Relaxed structures from a DFT study of interstitial C in AlAs (F-43m)

They can include metastable forms and reference structures, such as a clean host or a free molecule. Learned potentials proposed many of the starting structures, and made any amorphous part.

A periodic cell (Al27As27C, charge +2), relaxed in HSE06:
55
Lattice="-8.5181 0 8.5181 0 8.5181 8.5181 -8.5181 8.5181 0" pbc="T T T"
Al -0.124 0.077 0.105
Al -0.152 2.724 2.751
Al -2.798 5.631 2.873
Al -5.354 8.174 3.188
As -4.27 4.251 4.254
As -7.152 7.063 4.3
As -9.985 9.882 4.251
Al -2.795 2.857 5.636
Al -5.673 5.665 5.68
Al -8.544 8.537 5.705
Al -2.797 8.466 5.718
Al -5.763 11.388 5.678
As -12.712 9.904 7.028
As -7.147 4.283 7.076
As -9.959 7.089 7.085
As -4.273 7.096 7.102
As -7.113 9.935 7.099
As -9.922 12.781 7.088
Al -5.334 3.164 8.189
Al -8.533 5.711 8.529
Al -2.795 5.708 8.486
Al -11.308 8.53 8.524
Al -5.696 8.521 8.516
Al -8.516 11.36 8.51
Al -2.935 11.384 8.497
Al -5.752 14.199 8.503
As -9.974 4.258 9.875
As -12.734 7.04 9.893
As -7.109 7.108 9.933
As -14.602 9.913 9.915
As -9.912 9.94 9.94
As -4.288 9.937 9.93
As -7.109 12.77 9.939
C -16.364 9.922 9.964
As -12.718 12.842 9.996
As -9.978 15.617 9.996
Al -5.689 11.351 11.348
Al -8.528 14.167 11.337
Al -5.75 5.674 11.37
Al -8.514 8.511 11.363
Al -2.929 8.498 11.375
Al -11.283 11.363 11.356
As -15.703 12.698 12.685
As -9.921 7.087 12.782
As -7.105 9.943 12.765
As -12.73 10.009 12.838
As -9.944 12.81 12.803
As -12.851 15.602 12.791
Al -5.734 8.518 14.2
Al -8.522 11.345 14.16
Al -17.012 14.193 14.201
Al -11.408 14.209 14.196
As -9.975 10.007 15.616
As -12.849 12.807 15.592
As -15.675 15.71 15.695

A periodic cell (Al27As27C, charge +1, net moment 1 μB), relaxed in HSE06:
55
Lattice="-8.5181 0 8.5181 0 8.5181 8.5181 -8.5181 8.5181 0" pbc="T T T"
Al -0.177 0.094 0.128
Al -0.202 2.762 2.73
Al -2.793 5.638 2.877
Al -5.397 8.236 3.029
As -4.258 4.252 4.265
As -7.112 7.078 4.272
As -9.99 9.907 4.264
Al -5.749 11.378 5.644
Al -5.71 0.006 5.71
Al -5.673 5.662 5.685
Al -8.525 8.536 5.671
Al -2.823 8.481 5.693
Al -11.316 11.375 5.663
As -12.689 9.909 7.049
As -7.104 4.256 7.107
As -9.925 7.083 7.067
As -4.271 7.1 7.1
As -7.104 9.938 7.085
As -9.909 12.794 7.093
Al -5.381 3.048 8.329
Al -8.514 5.697 8.522
Al -2.807 5.701 8.496
Al -11.289 8.51 8.517
Al -5.688 8.527 8.514
Al -8.506 11.36 8.508
Al -2.916 11.388 8.484
Al -5.723 14.207 8.51
As -9.994 4.294 9.87
As -12.671 7.001 9.893
As -7.097 7.107 9.933
As -14.752 9.863 9.906
As -9.904 9.94 9.941
As -4.273 9.943 9.931
As -7.098 12.772 9.94
C -16.545 9.976 9.952
As -12.696 12.852 9.996
As -9.992 15.595 9.993
Al -8.518 14.177 11.345
Al -5.732 5.666 11.372
Al -8.503 8.512 11.368
Al -2.911 8.5 11.382
Al -11.293 11.36 11.361
Al -5.678 11.354 11.358
As -15.712 12.708 12.683
As -9.911 7.092 12.791
As -7.092 9.941 12.782
As -12.739 9.981 12.808
As -9.924 12.797 12.803
As -12.844 15.604 12.798
Al -8.509 11.345 14.19
Al -16.992 14.212 14.215
Al -11.39 14.201 14.191
As -9.991 9.983 15.592
As -12.85 12.801 15.577
As -15.668 15.731 15.727

A periodic cell (Al27As27C, net moment 2 μB), relaxed in HSE06:
55
Lattice="-8.5181 0 8.5181 0 8.5181 8.5181 -8.5181 8.5181 0" pbc="T T T"
Al -8.513 8.503 0.012
Al -8.53 11.328 2.839
Al -8.508 5.649 2.868
Al -2.904 5.624 2.882
Al -11.33 8.493 2.858
Al -5.671 8.498 2.856
As -4.338 4.216 4.296
As -7.085 7.076 4.276
As -9.937 9.931 4.288
Al -8.464 2.821 5.71
Al -2.874 2.818 5.69
Al -11.341 5.639 5.701
Al -5.716 5.654 5.745
Al -8.515 8.487 5.679
Al -5.687 11.351 5.67
Al -8.531 14.186 5.687
As -9.986 7.12 7.072
As -4.171 7.056 7.059
As -12.841 9.936 7.091
As -7.107 9.933 7.093
As -9.927 12.734 7.092
As -7.175 4.336 7.223
Al -5.453 8.649 8.351
Al -5.713 2.849 8.532
Al -11.406 8.522 8.505
Al -8.518 11.34 8.541
Al -2.834 11.331 8.514
Al -11.312 14.16 8.535
Al -5.681 14.177 8.529
Al -8.727 5.761 8.667
As -6.381 6.917 9.731
As -9.981 9.943 9.912
As -12.687 12.68 9.941
As -10.02 4.19 9.988
As -12.783 7.078 9.95
C -8.205 7.056 10.034
As -15.614 9.918 9.957
As -4.215 9.959 9.978
As -7.097 12.759 9.951
As -9.916 15.595 9.958
Al -8.722 8.4 11.308
Al -11.315 11.31 11.393
Al -5.729 11.3 11.379
Al -13.979 14.032 11.479
As -7.185 9.831 12.708
As -10.016 7.04 12.827
As -12.772 9.922 12.797
As -9.911 12.744 12.813
As -15.629 12.773 12.765
As -12.737 15.62 12.842
Al -11.331 8.509 14.206
Al -5.731 8.505 14.186
As -9.915 9.931 15.622
As -12.784 12.754 15.625
As -15.627 15.592 15.628

A periodic cell (Al27As27C, charge -1, net moment 1 μB), relaxed in HSE06:
55
Lattice="-8.5181 0 8.5181 0 8.5181 8.5181 -8.5181 8.5181 0" pbc="T T T"
Al -0.254 0.397 0.396
Al -2.968 0.041 2.945
As -4.232 4.225 4.22
As -7.064 7.08 4.208
As -9.931 9.934 4.25
Al -5.624 5.666 5.634
Al -8.484 8.498 5.637
Al -11.365 11.3 5.691
As -9.912 7.075 7.049
As -12.836 9.828 7.042
As -7.046 9.917 7.045
As -9.847 12.75 6.964
As -7.05 4.249 7.06
As -4.189 7.072 7.07
As -8.123 15.432 7.959
Al -11.189 14.197 8.443
Al -11.374 2.866 8.511
Al -8.476 5.67 8.477
Al -11.342 8.5 8.478
Al -5.635 8.489 8.476
Al -8.494 11.348 8.452
Al -14.126 11.354 8.472
As -12.8 7.034 9.804
As -12.657 12.762 9.848
As -7.04 12.819 9.792
As -9.912 4.269 9.91
As -7.046 7.072 9.909
As -9.871 9.89 9.883
As -4.283 9.957 9.922
As -15.515 10.071 10.038
As -10.104 15.673 10.104
Al -11.337 5.684 11.331
Al -14.138 8.46 11.296
Al -11.287 11.311 11.295
Al -5.723 11.361 11.329
Al -14.108 14.133 11.277
Al -8.477 14.205 11.251
Al -8.513 2.88 11.386
Al -8.475 8.486 11.353
As -12.669 9.848 12.719
As -15.508 12.713 12.698
As -9.847 12.74 12.697
As -9.802 7.008 12.797
As -7.033 9.843 12.817
As -12.794 15.553 12.788
Al -14.107 11.276 14.109
Al -11.286 14.139 14.114
Al -11.244 8.447 14.177
Al -8.458 11.326 14.16
Al -16.663 14.211 14.217
Al -14.297 16.725 14.306
C -15.205 15.234 15.168
As -12.708 12.721 15.521
As -9.961 10.011 15.6
Al -14.218 14.269 16.645

A periodic cell (Al27As27C, charge -2), relaxed in HSE06:
55
Lattice="-8.5181 0 8.5181 0 8.5181 8.5181 -8.5181 8.5181 0" pbc="T T T"
Al -0.271 0.361 0.262
Al -2.943 0.018 2.945
As -4.223 4.203 4.225
As -7.067 7.075 4.182
As -9.928 9.937 4.253
Al -5.619 5.67 5.616
Al -8.48 8.489 5.626
Al -11.351 11.298 5.719
As -9.918 7.071 7.042
As -12.84 9.829 7.048
As -7.04 9.907 7.039
As -9.826 12.741 6.984
As -7.053 4.262 7.052
As -4.187 7.074 7.066
As -8.046 15.371 8.072
Al -11.168 14.206 8.438
Al -11.381 2.881 8.505
Al -8.484 5.674 8.482
Al -11.352 8.491 8.485
Al -5.63 8.488 8.481
Al -8.474 11.331 8.475
Al -14.139 11.355 8.475
As -12.803 7.031 9.817
As -6.975 12.726 9.827
As -12.668 12.773 9.839
As -9.92 4.274 9.922
As -7.046 7.069 9.919
As -9.884 9.888 9.89
As -4.251 9.935 9.926
As -15.567 10.058 9.987
As -10.09 15.673 10.09
Al -8.429 14.205 11.154
Al -11.34 5.694 11.345
Al -14.165 8.476 11.262
Al -11.297 11.327 11.297
Al -14.12 14.119 11.302
Al -8.503 2.879 11.383
Al -8.483 8.489 11.36
Al -5.711 11.292 11.356
As -12.705 9.869 12.705
As -15.557 12.742 12.733
As -9.838 12.776 12.661
As -9.813 7.025 12.812
As -7.045 9.827 12.848
As -12.789 15.553 12.788
Al -14.116 11.311 14.115
Al -8.476 11.357 14.136
Al -11.299 14.12 14.115
Al -11.265 8.475 14.164
Al -16.663 14.303 14.288
Al -14.302 16.714 14.312
C -15.123 15.205 15.137
As -9.993 10.061 15.563
As -12.726 12.737 15.551
Al -14.268 14.298 16.669

A periodic cell (Al27As27C, charge +4), relaxed in HSE06:
55
Lattice="-8.5181 0 8.5181 0 8.5181 8.5181 -8.5181 8.5181 0" pbc="T T T"
Al -3.037 3.048 0.254
Al -5.663 2.834 2.856
Al -2.885 5.741 2.875
Al -5.664 8.38 2.858
Al -11.362 8.521 2.874
Al -0.187 3.026 2.995
As -7.151 7.095 4.244
As -4.255 4.273 4.263
As -9.946 9.926 4.272
Al -3.113 8.27 5.407
Al -8.261 3.051 5.485
Al -5.638 5.74 5.638
Al -2.847 2.838 5.673
Al -11.349 5.706 5.69
Al -14.165 8.521 5.675
Al -8.52 8.53 5.692
Al -5.725 11.315 5.702
Al -8.541 14.118 5.68
As -7.073 4.392 7.101
As -9.953 7.129 7.085
As -12.767 9.926 7.091
As -7.116 9.93 7.105
As -9.939 12.737 7.101
As -4.238 7.11 7.161
Al -5.523 3.023 8.337
Al -8.52 5.791 8.518
Al -11.347 8.53 8.516
Al -5.709 8.543 8.515
Al -8.515 11.341 8.523
Al -11.354 14.118 8.502
Al -5.647 14.092 8.531
C -8.417 1.445 8.628
Al -8.464 16.458 8.574
As -12.8 7.097 9.883
As -9.934 9.93 9.92
As -15.659 10.206 9.892
As -7.09 12.735 9.947
As -9.943 4.391 9.958
As -7.086 7.132 9.953
As -4.27 9.896 9.965
As -12.777 12.784 9.989
As -10.011 15.477 10.045
Al -8.526 8.543 11.328
Al -11.333 11.315 11.316
Al -5.679 5.723 11.357
Al -8.502 14.091 11.395
As -12.851 9.971 12.705
As -9.883 7.108 12.794
As -7.075 9.896 12.766
As -9.998 12.735 12.801
As -15.57 12.786 12.777
As -12.77 15.619 12.786
As -15.516 15.478 15.54
As -12.758 12.735 15.555
As -9.634 10.306 15.927

A periodic cell (Al27As27C), relaxed in HSE06:
55
Lattice="-8.5181 0 8.5181 0 8.5181 8.5181 -8.5181 8.5181 0" pbc="T T T"
Al -5.717 2.843 2.892
Al -2.907 5.629 2.893
Al -8.51 5.665 2.885
Al -11.323 8.489 2.877
Al -5.681 8.485 2.873
Al -8.54 11.272 2.871
As -4.333 4.258 4.348
As -7.09 7.077 4.317
As -9.93 9.891 4.346
Al -8.471 2.8 5.686
Al -11.392 11.334 5.704
Al -5.682 11.346 5.67
Al -5.718 5.682 5.81
Al -8.502 8.467 5.759
As -4.19 7.125 7.108
As -12.857 9.914 7.07
As -7.075 9.944 7.13
As -9.937 12.772 7.076
As -7.198 4.294 7.21
As -9.96 7.066 7.157
Al -5.723 2.825 8.519
Al -11.425 8.51 8.495
Al -5.395 8.771 8.491
Al -8.515 11.38 8.514
Al -11.328 14.181 8.531
Al -5.689 14.185 8.523
Al -8.515 17.011 8.526
Al -8.694 5.639 8.771
As -6.386 6.857 9.498
As -10.011 9.985 9.852
As -12.68 12.651 9.913
As -10.046 4.13 10.045
C -8.156 7.023 10.046
As -12.792 7.076 9.955
As -15.616 9.898 9.96
As -7.104 12.78 9.957
As -9.919 15.598 9.963
As -4.137 10.061 10.058
Al -8.704 8.472 11.202
Al -11.319 11.314 11.39
Al -14.053 13.983 11.376
As -7.181 9.841 12.67
As -9.976 7.077 12.759
As -12.77 9.917 12.793
As -9.919 12.748 12.811
As -15.641 12.753 12.758
As -12.791 15.58 12.766
Al -5.741 8.494 14.143
Al -8.537 5.684 14.17
Al -11.32 8.499 14.187
Al -11.35 14.164 14.214
As -9.914 9.918 15.611
As -12.788 12.761 15.621
As -15.63 15.593 15.606
Al -11.336 11.343 17.013

A periodic cell (Al27As27C, charge +2), relaxed in DD-RSH-CAM:
55
Lattice="-8.5181 0 8.5181 0 8.5181 8.5181 -8.5181 8.5181 0" pbc="T T T"
Al -0.123 0.079 0.106
Al -0.15 2.724 2.751
Al -2.797 5.63 2.873
Al -5.356 8.178 3.185
As -9.984 9.88 4.25
As -4.27 4.252 4.254
As -7.153 7.064 4.299
Al -2.794 2.856 5.635
Al -5.675 5.665 5.68
Al -8.543 8.537 5.706
Al -2.796 8.466 5.718
Al -5.763 11.388 5.677
As -12.711 9.903 7.028
As -7.149 4.283 7.076
As -9.959 7.089 7.085
As -4.274 7.096 7.102
As -7.113 9.935 7.099
As -9.922 12.781 7.087
Al -5.338 3.161 8.192
Al -8.532 5.712 8.529
Al -2.795 5.708 8.487
Al -11.308 8.53 8.525
Al -5.695 8.521 8.516
Al -8.516 11.36 8.51
Al -2.935 11.384 8.496
Al -5.752 14.2 8.504
As -9.973 4.257 9.873
As -12.733 7.039 9.892
As -7.109 7.108 9.933
As -14.602 9.913 9.915
As -9.912 9.94 9.94
As -4.288 9.938 9.93
As -7.109 12.769 9.938
C -16.366 9.922 9.965
As -12.717 12.842 9.997
As -9.978 15.619 9.997
Al -5.689 11.351 11.348
Al -8.528 14.167 11.337
Al -5.75 5.673 11.37
Al -8.514 8.51 11.363
Al -2.93 8.498 11.375
Al -11.283 11.362 11.356
As -15.703 12.698 12.685
As -9.92 7.087 12.782
As -7.105 9.943 12.765
As -12.729 10.01 12.839
As -9.944 12.811 12.803
As -12.852 15.602 12.791
Al -5.734 8.518 14.201
Al -8.522 11.345 14.16
Al -17.011 14.193 14.201
Al -11.408 14.209 14.196
As -9.975 10.008 15.616
As -12.85 12.807 15.592
As -15.675 15.712 15.696

A periodic cell (Al27As27C, charge +1, net moment 1 μB), relaxed in DD-RSH-CAM:
55
Lattice="-8.5181 0 8.5181 0 8.5181 8.5181 -8.5181 8.5181 0" pbc="T T T"
Al -0.177 0.097 0.127
Al -0.201 2.761 2.732
Al -2.792 5.637 2.877
Al -5.398 8.24 3.028
As -4.258 4.252 4.265
As -7.112 7.079 4.271
As -9.99 9.905 4.264
Al -5.75 11.378 5.643
Al -5.71 0.006 5.71
Al -5.675 5.662 5.685
Al -8.524 8.536 5.671
Al -2.822 8.48 5.693
Al -11.315 11.375 5.663
As -12.687 9.908 7.047
As -7.105 4.255 7.107
As -9.925 7.083 7.067
As -4.271 7.099 7.1
As -7.104 9.938 7.085
As -9.909 12.795 7.092
Al -5.383 3.043 8.33
Al -8.513 5.697 8.521
Al -2.807 5.702 8.497
Al -11.289 8.509 8.517
Al -5.687 8.527 8.514
Al -8.507 11.36 8.508
Al -2.917 11.387 8.483
Al -5.723 14.208 8.51
As -9.992 4.293 9.869
As -12.671 7.001 9.892
As -7.097 7.107 9.933
As -14.755 9.863 9.906
As -9.904 9.94 9.941
As -4.273 9.943 9.931
As -7.098 12.772 9.94
C -16.548 9.976 9.953
As -12.697 12.851 9.997
As -9.99 15.597 9.993
Al -8.517 14.177 11.345
Al -5.733 5.665 11.371
Al -8.503 8.512 11.368
Al -2.912 8.499 11.382
Al -11.293 11.359 11.362
Al -5.678 11.354 11.358
As -15.713 12.708 12.682
As -9.91 7.092 12.791
As -7.091 9.941 12.781
As -12.738 9.982 12.811
As -9.924 12.797 12.803
As -12.845 15.603 12.798
Al -8.509 11.345 14.19
Al -16.991 14.213 14.216
Al -11.39 14.201 14.191
As -9.991 9.985 15.59
As -12.851 12.801 15.577
As -15.668 15.733 15.728

A periodic cell (Al27As27C, net moment 2 μB), relaxed in DD-RSH-CAM:
55
Lattice="-8.5181 0 8.5181 0 8.5181 8.5181 -8.5181 8.5181 0" pbc="T T T"
Al -8.513 8.503 0.013
Al -8.529 11.328 2.839
Al -8.509 5.648 2.868
Al -2.905 5.623 2.882
Al -11.331 8.492 2.858
Al -5.671 8.498 2.856
As -4.339 4.216 4.297
As -7.084 7.075 4.276
As -9.937 9.931 4.288
Al -8.462 2.821 5.711
Al -2.874 2.818 5.69
Al -11.34 5.638 5.702
Al -5.716 5.654 5.746
Al -8.514 8.487 5.678
Al -5.688 11.351 5.67
Al -8.53 14.185 5.687
As -9.985 7.121 7.073
As -4.171 7.056 7.059
As -12.842 9.937 7.091
As -7.107 9.934 7.093
As -9.927 12.734 7.092
As -7.176 4.337 7.224
Al -5.455 8.648 8.353
Al -5.713 2.849 8.532
Al -11.407 8.522 8.504
Al -8.517 11.34 8.54
Al -2.834 11.331 8.514
Al -11.312 14.16 8.535
Al -5.681 14.177 8.529
Al -8.727 5.761 8.667
As -6.386 6.916 9.73
As -12.783 7.079 9.95
As -9.98 9.942 9.91
As -12.687 12.679 9.941
As -10.019 4.191 9.989
C -8.209 7.055 10.034
As -15.613 9.918 9.957
As -4.214 9.96 9.978
As -7.096 12.759 9.951
As -9.916 15.595 9.958
Al -8.72 8.399 11.308
Al -11.314 11.309 11.393
Al -5.729 11.299 11.379
Al -13.98 14.034 11.477
As -7.185 9.831 12.707
As -10.015 7.039 12.826
As -12.772 9.923 12.798
As -9.911 12.743 12.813
As -15.629 12.775 12.764
As -12.737 15.62 12.843
Al -11.33 8.509 14.206
Al -5.731 8.505 14.186
As -9.915 9.932 15.622
As -12.784 12.754 15.625
As -15.627 15.592 15.628

A periodic cell (Al27As27C, charge -1, net moment 1 μB), relaxed in DD-RSH-CAM:
55
Lattice="-8.5181 0 8.5181 0 8.5181 8.5181 -8.5181 8.5181 0" pbc="T T T"
Al -0.254 0.4 0.397
Al -2.97 0.039 2.946
As -4.231 4.224 4.22
As -7.064 7.079 4.209
As -9.931 9.934 4.25
Al -5.623 5.665 5.634
Al -8.484 8.498 5.637
Al -11.365 11.3 5.691
As -9.913 7.075 7.049
As -12.837 9.827 7.042
As -7.046 9.918 7.046
As -9.846 12.751 6.963
As -7.05 4.249 7.06
As -4.189 7.071 7.071
As -8.122 15.433 7.959
Al -11.187 14.197 8.441
Al -11.375 2.866 8.511
Al -8.476 5.67 8.477
Al -11.342 8.5 8.479
Al -5.635 8.489 8.476
Al -8.494 11.348 8.452
Al -14.126 11.354 8.471
As -12.801 7.033 9.803
As -12.656 12.763 9.847
As -7.04 12.821 9.79
As -9.912 4.269 9.91
As -7.047 7.072 9.91
As -9.87 9.89 9.883
As -4.283 9.957 9.922
As -15.513 10.072 10.039
As -10.103 15.672 10.102
Al -8.476 14.205 11.25
Al -11.337 5.684 11.331
Al -14.138 8.459 11.296
Al -11.287 11.311 11.295
Al -5.724 11.361 11.328
Al -14.107 14.133 11.276
Al -8.513 2.88 11.387
Al -8.475 8.486 11.353
As -12.668 9.847 12.719
As -15.508 12.714 12.699
As -9.846 12.74 12.697
As -9.801 7.006 12.797
As -7.032 9.842 12.817
As -12.797 15.553 12.791
Al -14.107 11.275 14.109
Al -11.285 14.139 14.113
Al -11.244 8.445 14.177
Al -8.457 11.325 14.159
Al -16.663 14.211 14.218
Al -14.301 16.726 14.31
C -15.207 15.233 15.169
As -12.71 12.722 15.521
As -9.961 10.011 15.598
Al -14.219 14.27 16.645

A periodic cell (Al27As27C, charge -2), relaxed in DD-RSH-CAM:
55
Lattice="-8.5181 0 8.5181 0 8.5181 8.5181 -8.5181 8.5181 0" pbc="T T T"
Al -0.272 0.365 0.263
Al -2.945 0.017 2.947
As -4.222 4.202 4.225
As -7.067 7.075 4.182
As -9.929 9.937 4.253
Al -5.619 5.669 5.616
Al -8.48 8.489 5.626
Al -11.35 11.298 5.72
As -9.919 7.072 7.042
As -12.841 9.828 7.048
As -7.041 9.908 7.039
As -9.824 12.743 6.983
As -7.053 4.263 7.052
As -4.187 7.073 7.066
As -8.045 15.373 8.072
Al -11.167 14.206 8.437
Al -11.382 2.881 8.506
Al -8.484 5.674 8.481
Al -11.352 8.492 8.485
Al -5.63 8.488 8.481
Al -8.474 11.331 8.475
Al -14.138 11.356 8.474
As -12.804 7.03 9.816
As -6.974 12.728 9.825
As -12.666 12.774 9.838
As -9.919 4.275 9.922
As -7.046 7.069 9.92
As -9.884 9.889 9.889
As -4.251 9.934 9.927
As -15.566 10.058 9.987
As -10.089 15.673 10.088
Al -8.428 14.206 11.153
Al -11.34 5.693 11.345
Al -14.165 8.475 11.262
Al -11.297 11.327 11.297
Al -14.119 14.119 11.301
Al -8.504 2.88 11.383
Al -8.484 8.49 11.36
Al -5.712 11.291 11.356
As -12.705 9.869 12.704
As -15.556 12.743 12.734
As -9.837 12.777 12.659
As -9.812 7.024 12.812
As -7.044 9.826 12.849
As -12.793 15.552 12.792
Al -14.116 11.309 14.115
Al -8.476 11.357 14.136
Al -11.297 14.119 14.115
Al -11.265 8.473 14.164
Al -16.663 14.302 14.287
Al -14.306 16.714 14.316
C -15.124 15.202 15.138
As -9.994 10.062 15.561
As -12.726 12.738 15.55
Al -14.268 14.297 16.669

A periodic cell (Al27As27C, charge +4), relaxed in DD-RSH-CAM:
55
Lattice="-8.5181 0 8.5181 0 8.5181 8.5181 -8.5181 8.5181 0" pbc="T T T"
Al -3.032 3.043 0.248
Al -5.673 8.389 2.849
Al -5.662 2.833 2.857
Al -2.888 5.745 2.876
Al -11.361 8.52 2.873
Al -0.187 3.025 2.992
As -7.15 7.097 4.242
As -4.255 4.274 4.263
As -9.945 9.926 4.271
Al -3.102 8.281 5.417
Al -8.266 3.046 5.491
Al -5.636 5.744 5.636
Al -2.848 2.837 5.673
Al -11.349 5.705 5.689
Al -14.167 8.52 5.675
Al -8.521 8.529 5.692
Al -5.724 11.314 5.7
Al -8.543 14.118 5.679
As -7.072 4.395 7.1
As -9.953 7.128 7.084
As -12.769 9.925 7.091
As -7.115 9.929 7.104
As -9.938 12.736 7.101
As -4.236 7.112 7.163
Al -5.525 3.022 8.339
Al -8.52 5.789 8.518
Al -11.348 8.53 8.515
Al -5.708 8.543 8.517
Al -8.514 11.339 8.523
Al -11.355 14.117 8.502
Al -5.645 14.091 8.533
C -8.418 1.434 8.628
Al -8.467 16.454 8.571
As -12.802 7.1 9.882
As -9.935 9.93 9.921
As -15.663 10.213 9.889
As -7.09 12.734 9.947
As -9.944 4.394 9.959
As -7.087 7.131 9.953
As -4.268 9.896 9.964
As -12.776 12.784 9.99
As -10.011 15.474 10.047
Al -8.525 8.542 11.329
Al -11.335 11.314 11.317
Al -5.679 5.722 11.357
Al -8.5 14.09 11.397
As -12.851 9.971 12.705
As -9.882 7.11 12.795
As -7.075 9.897 12.767
As -9.999 12.734 12.8
As -15.569 12.786 12.777
As -12.77 15.619 12.786
As -15.515 15.475 15.539
As -12.759 12.734 15.554
As -9.633 10.312 15.928

A periodic cell (Al27As27C), relaxed in DD-RSH-CAM:
55
Lattice="-8.5181 0 8.5181 0 8.5181 8.5181 -8.5181 8.5181 0" pbc="T T T"
Al -5.716 2.843 2.892
Al -2.91 5.628 2.894
Al -8.511 5.665 2.885
Al -11.324 8.488 2.877
Al -5.681 8.485 2.873
Al -8.538 11.271 2.873
As -7.089 7.077 4.317
As -9.929 9.89 4.347
As -4.336 4.259 4.351
Al -8.469 2.796 5.683
Al -11.392 11.333 5.703
Al -5.683 11.346 5.669
Al -5.72 5.682 5.815
Al -8.499 8.467 5.759
As -4.192 7.126 7.109
As -12.858 9.916 7.069
As -7.073 9.943 7.131
As -9.938 12.772 7.077
As -7.202 4.29 7.208
As -9.958 7.069 7.159
Al -5.724 2.826 8.518
Al -11.427 8.51 8.494
Al -5.395 8.772 8.497
Al -8.514 11.38 8.513
Al -11.329 14.182 8.531
Al -5.689 14.185 8.523
Al -8.515 17.011 8.526
Al -8.691 5.637 8.767
As -6.392 6.852 9.488
As -10.01 9.983 9.85
As -12.683 12.653 9.915
As -10.043 4.133 10.047
C -8.162 7.022 10.044
As -12.792 7.076 9.955
As -15.615 9.899 9.959
As -7.104 12.781 9.958
As -9.919 15.598 9.963
As -4.134 10.065 10.059
Al -8.702 8.47 11.203
Al -11.318 11.314 11.39
Al -14.055 13.993 11.375
As -7.179 9.838 12.666
As -9.975 7.075 12.758
As -12.77 9.917 12.793
As -9.918 12.747 12.812
As -15.64 12.755 12.756
As -12.788 15.581 12.771
Al -5.741 8.493 14.143
Al -8.535 5.683 14.171
Al -11.32 8.498 14.188
Al -11.348 14.164 14.217
As -9.913 9.919 15.61
As -12.788 12.761 15.621
As -15.63 15.594 15.606
Al -11.332 11.346 17.012

A periodic cell (Al27As27C, net moment 2 μB), relaxed in HSE06:
55
Lattice="-8.5181 0 8.5181 0 8.5181 8.5181 -8.5181 8.5181 0" pbc="T T T"
Al -0.226 0.129 0.165
Al -2.857 5.64 2.81
Al -5.676 8.49 2.833
As -4.279 4.237 4.233
As -7.107 7.084 4.236
As -9.935 9.925 4.236
Al -2.885 2.783 5.642
Al -0.221 5.513 5.56
Al -5.692 5.654 5.655
Al -13.994 8.397 5.73
Al -8.527 8.496 5.664
Al -2.862 8.492 5.663
Al -5.669 11.331 5.678
As -7.094 4.236 7.09
As -9.937 7.082 7.091
As -4.274 7.075 7.076
As -12.738 9.94 7.126
As -7.101 9.919 7.079
As -10.037 12.68 7.086
Al -13.992 5.76 8.37
Al -2.877 5.647 8.502
Al -8.516 5.658 8.504
Al -11.308 8.529 8.537
Al -5.683 8.496 8.501
Al -14.194 11.335 8.503
Al -2.842 11.34 8.519
Al -8.487 11.374 8.495
As -7.021 12.844 9.824
As -9.925 4.236 9.931
As -7.09 7.073 9.926
As -15.612 9.927 9.941
As -9.864 9.942 9.947
As -4.274 9.926 9.92
As -12.784 12.742 9.94
As -12.73 7.119 9.958
As -10.03 15.585 9.982
Al -11.331 11.33 11.342
Al -5.713 11.336 11.332
Al -14.187 14.182 11.35
Al -8.482 14.179 11.29
Al -8.472 8.497 11.373
Al -2.87 8.512 11.359
Al -17.018 11.352 11.365
As -9.985 7.094 12.716
As -9.859 12.726 12.729
As -12.702 15.551 12.729
As -7.017 9.835 12.844
As -12.78 9.928 12.756
As -15.607 12.778 12.793
Al -8.47 11.301 14.18
Al -11.287 14.139 14.151
C -14.521 15.574 15.52
As -9.984 9.959 15.58
As -12.698 12.711 15.562
As -16.34 15.435 15.819

A periodic cell (Al27As27C, net moment 2 μB), relaxed in DD-RSH-CAM:
55
Lattice="-8.5181 0 8.5181 0 8.5181 8.5181 -8.5181 8.5181 0" pbc="T T T"
Al -0.223 0.127 0.163
Al -2.857 5.639 2.811
Al -5.677 8.491 2.833
As -4.28 4.237 4.233
As -7.108 7.084 4.236
As -9.935 9.924 4.237
Al -2.886 2.783 5.641
Al -0.219 5.515 5.562
Al -5.692 5.654 5.655
Al -13.995 8.397 5.73
Al -8.527 8.496 5.664
Al -2.862 8.492 5.662
Al -5.669 11.331 5.678
As -7.094 4.236 7.091
As -9.938 7.082 7.091
As -4.274 7.075 7.076
As -12.739 9.939 7.126
As -7.101 9.919 7.079
As -10.038 12.68 7.086
Al -13.993 5.76 8.37
Al -2.878 5.646 8.502
Al -8.516 5.659 8.504
Al -11.308 8.529 8.537
Al -5.683 8.496 8.5
Al -14.195 11.335 8.504
Al -2.842 11.34 8.519
Al -8.487 11.374 8.494
As -7.021 12.845 9.823
As -9.926 4.237 9.931
As -7.09 7.073 9.926
As -15.612 9.928 9.941
As -9.864 9.942 9.947
As -4.275 9.926 9.92
As -12.785 12.742 9.94
As -12.731 7.119 9.958
As -10.03 15.585 9.98
Al -11.331 11.33 11.342
Al -5.714 11.336 11.332
Al -8.483 14.18 11.289
Al -8.472 8.496 11.373
Al -2.87 8.512 11.358
Al -17.019 11.352 11.365
Al -14.187 14.182 11.35
As -9.986 7.094 12.716
As -9.858 12.727 12.728
As -12.702 15.551 12.729
As -7.018 9.834 12.845
As -12.78 9.928 12.755
As -15.607 12.778 12.794
Al -8.471 11.301 14.181
Al -11.287 14.138 14.151
C -14.513 15.573 15.519
As -9.984 9.959 15.58
As -12.698 12.711 15.563
As -16.333 15.434 15.819
